Relaxed structures: NbP

Films of NbP were cut with (100) or (110) faces. Each has the bulk's composition, and bare surfaces. The in-plane lattice was held at the bulk's, and all atoms relaxed.

The (100) surface of NbP (I41md), 10.0 Å film, relaxed in PBEsol (GPAW):
24
Lattice="11.3022 0 0 0 3.3171 0 0 0 21.2919" pbc="T T F"
P 7.485 0 6.443
P 4.492 1.659 6.528
Nb 2.681 0 6.63
Nb 0.2 1.659 6.671
Nb 5.637 0 8.022
Nb 8.484 1.659 8.04
P 10.445 0 8.181
P 1.941 1.659 8.295
P 7.554 0 9.712
P 4.757 1.659 9.764
Nb 2.853 0 9.926
Nb 0.028 1.659 9.89
Nb 5.679 0 11.402
Nb 8.504 1.659 11.366
P 10.409 0 11.528
P 1.903 1.659 11.58
P 7.593 0 12.997
P 4.794 1.659 13.111
Nb 2.833 0 13.252
Nb 11.288 1.659 13.27
Nb 5.851 0 14.621
Nb 8.332 1.659 14.662
P 10.143 0 14.764
P 1.834 1.659 14.849

The (110) surface of NbP (I41md), 12.9 Å film, relaxed in PBEsol (GPAW):
22
Lattice="6.1186 -0.0006 0 -1.7979 4.3329 0 0 0 24.7265" pbc="T T F"
P 0.02 2.552 6.457
Nb 0.056 0.023 6.676
P 2.963 2.517 7.546
Nb 3.031 0.003 7.75
Nb 5.209 2.166 8.822
P 0.866 0.334 8.888
P 3.919 0.373 10.029
Nb 2.167 2.186 9.987
P -0.044 2.526 11.18
Nb 4.304 4.329 11.208
P 2.997 2.513 12.363
Nb 1.251 4.328 12.363
P 0.859 0.352 13.546
Nb 5.206 2.157 13.519
P 3.931 0.345 14.698
Nb 2.179 2.157 14.74
P -0.051 2.543 15.838
Nb 4.313 4.324 15.905
Nb 1.244 4.311 16.976
P 2.975 2.487 17.18
Nb -0.843 2.19 18.051
P 0.922 0.378 18.269
